Relaxed structures: HfMnGe

A uniaxial stress strained HfMnGe along [0001]. Positive strain is tensile. Indices refer to the conventional cell of the ordered crystal (P-62m). The atoms and the rest of the lattice relaxed, so that the only stress is the imposed one.

HfMnGe (P-62m), +0.75% uniaxial strain along [0001], spin-polarized, relaxed in PBEsol:
{"group": "P-62m", "cell": {"a": 6.516, "c": 3.795}, "sites": [["Ge", "1b", 0, 0, 0.5], ["Ge", "2c", "1/3", "2/3", 0], ["Hf", "3g", 0, 0.417, 0.5], ["Mn", "3f", 0, 0.7613, 0]]}

HfMnGe (P-62m), +1.5% uniaxial strain along [0001], spin-polarized, relaxed in PBEsol:
{"group": "P-62m", "cell": {"a": 6.494, "c": 3.823}, "sites": [["Ge", "1b", 0, 0, 0.5], ["Ge", "2c", "1/3", "2/3", 0], ["Hf", "3g", 0, 0.4183, 0.5], ["Mn", "3f", 0, 0.7624, 0]]}

HfMnGe (P-62m), +1.5% uniaxial strain along [0001], other dimensions held, spin-polarized, relaxed in PBEsol:
{"group": "P-62m", "cell": {"a": 6.536, "c": 3.823}, "sites": [["Ge", "1b", 0, 0, 0.5], ["Ge", "2c", "1/3", "2/3", 0], ["Hf", "3g", 0, 0.4169, 0.5], ["Mn", "3f", 0, 0.7613, 0]]}
